Relaxed structures: CoNi2Al3

One point defect at a time was put into CoNi2Al3: Ni-on-Al antisite (next to 2 Co and 6 Ni); Ni vacancy. The perfect cell has 36 atoms. Its lattice was held, and the atoms relaxed.

A neutral Ni-on-Al antisite (next to 2 Co and 6 Ni) in CoNi2Al3 (P-3m1), 36-atom cell, spin-polarized, relaxed in PBEsol:
{"group": "P-31m", "cell": {"a": 6.984, "c": 9.88}, "sites": [["Al", "1a", 0, 0, 0], ["Al", "2c", "1/3", "2/3", 0], ["Al", "2d", "1/3", "2/3", 0.5], ["Al", "6k", 0, 0.3284, 0.6639], ["Al", "6k", 0, 0.3342, 0.1671], ["Co", "2e", 0, 0, 0.25], ["Co", "4h", "1/3", "2/3", 0.2511], ["Ni", "1b", 0, 0, 0.5], ["Ni", "6k", 0, 0.3333, 0.9134], ["Ni", "6k", 0, 0.3353, 0.4137]]}

A neutral Ni vacancy in CoNi2Al3 (P-3m1), 36-atom cell, relaxed in PBEsol:
{"group": "P31m", "cell": {"a": 6.984, "c": 9.88}, "sites": [["Al", "1a", 0, 0, 0.072], ["Al", "1a", 0, 0, 0.5874], ["Al", "2b", "1/3", "2/3", 0.0835], ["Al", "2b", "1/3", "2/3", 0.5823], ["Al", "3c", 0, 0.3246, 0.753], ["Al", "3c", 0, 0.3343, 0.2506], ["Al", "3c", 0, 0.666, 0.4169], ["Al", "3c", 0, 0.677, 0.9148], ["Co", "3c", 0, 0.3312, 0.5019], ["Co", "3c", 0, 0.3412, 0.0019], ["Ni", "1a", 0, 0, 0.3346], ["Ni", "2b", "1/3", "2/3", 0.3363], ["Ni", "2b", "1/3", "2/3", 0.8349], ["Ni", "3c", 0, 0.6595, 0.6639], ["Ni", "3c", 0, 0.67, 0.1627]]}
